Trigonal Pt2NiSi3 from first principles

Pt2NiSi3 was modelled from Pt2NiAl3 (R3m; itself made from PtAl2 by substitution) by replacing Al by Si.

The geometry is from r2SCAN (our DFT code, 500 eV cutoff) under symmetry constraints. Single-point runs followed with RPA@r2SCAN (VASP). Values from the hybrid HSE06 (our DFT code) and the machine-learned potential PET-OMat-S follow a separate relaxation.

Computing times, on virtual CPUs of a shared AMD EPYC server
Method | k-points | One run
r2SCAN (our DFT code) | 10×10×10 | 87 s on 1 CPU
r2SCAN (VASP) | 10×10×10 | not given
r2SCAN+rVV10 (our DFT code) | 10×10×10 | 54 s on 1 CPU
HSE06 (our DFT code) | 8×8×8 | 71 s on 6 CPUs
RPA@r2SCAN (VASP) | n/a | not given
PET-OMat-S | n/a | under 1 s on 1 CPU
PBEsol+DMFT (w2dynamics) | 10×10×10 | not given
One run is the wall time to compute the 6-atom cell from scratch, at fixed geometry with those k-points, plus any analysis of its bands, orbitals and charges, which differs between methods. The RPA's time for a cell covers about twenty starts of its program, on the primitive cell and several k-meshes, which count as one run. DMFT's k-points and times are for primitive cells, which can have fewer atoms, and one run covers its bands and all the iterations of its loop.

The properties listed below are for a state with no moment on Ni. The RPA's numerical error is about 5 meV per atom in a crystal with a clear gap and 15 in one without, or at times three times that, so it doesn't resolve smaller differences. Its formation energies count from magnetic elements whose own energies can be 0.1 to 0.2 eV per atom off. HSE06 tends to make a metal's bands too wide and its moments too large, so a GGA is often nearer to measurement. The density of states is a broadened average over interpolated bands, and can be 20% or more from the value at the Fermi level itself.

{"space_group": "R3m (No. 160, hexagonal axes)", "abc_angstrom": [3.779, 3.779, 22.348], "angles": [90, 90, 120], "sites": [["Si", "3a", 0, 0, 0.6167], ["Si", "3a", 0, 0, 0.8799], ["Si", "3a", 0, 0, 0.3968], ["Ni", "3a", 0, 0, 0.1056], ["Pt", "3a", 0, 0, 0.9924], ["Pt", "3a", 0, 0, 0.5085]]}

At 0 K, PET-OMat-S finds no imaginary vibration in a supercell of 24 atoms.

Method | Formation energy (eV/atom) | Volume per atom (Å³) | Bulk modulus (GPa) | Density of states at E_F (states/eV per atom)
r2SCAN | −0.454 | 15.35 | n/a | 0.37
HSE06 | −0.499 | 15.21 | n/a | 0.30
RPA@r2SCAN | −0.362 | n/a | n/a | n/a
PET-OMat-S | −0.462 | 15.63 | 151 | n/a

It has no band gap in r2SCAN. It has none in HSE06 either. Dynamical mean-field theory (PBEsol+DMFT in w2dynamics; U = 8.5 eV and J = 0.93 eV on Ni d) describes the paramagnet at 600 K. Such results depend on U and J. The paramagnet is a Fermi liquid. It has a mass enhancement of 1.1 and no large unscreened d moment.